Relaxed structures: CuInS2

In CuInS2, a fraction x of the In atoms was replaced by B. Every composition used one cell of 8 atoms with 2 of these sites, and the atoms and the lattice relaxed.

CuInS2 (I-42d), relaxed in r2SCAN-L (VASP):
{"group": "I-42d", "cell": {"a": 5.536, "c": 11.174}, "sites": [["Cu", "4a", 0, 0, 0], ["In", "4b", 0, 0, 0.5], ["S", "8d", 0.222, 0.75, 0.125]]}

Cu2InBS4 (I-4), relaxed in LDA (Quantum ESPRESSO):
{"group": "I-4", "cell": {"a": 5.106, "c": 10.153}, "sites": [["B", "2d", 0, 0.5, 0.75], ["Cu", "2a", 0, 0, 0], ["Cu", "2c", 0, 0.5, 0.25], ["In", "2b", 0, 0, 0.5], ["S", "8g", 0.2031, 0.2608, 0.856]]}

Cu2InBS4 (I-4), relaxed in r2SCAN-L (VASP):
{"group": "I-4", "cell": {"a": 5.231, "c": 10.272}, "sites": [["B", "2d", 0, 0.5, 0.75], ["Cu", "2a", 0, 0, 0], ["Cu", "2c", 0, 0.5, 0.25], ["In", "2b", 0, 0, 0.5], ["S", "8g", 0.2021, 0.2663, 0.8561]]}
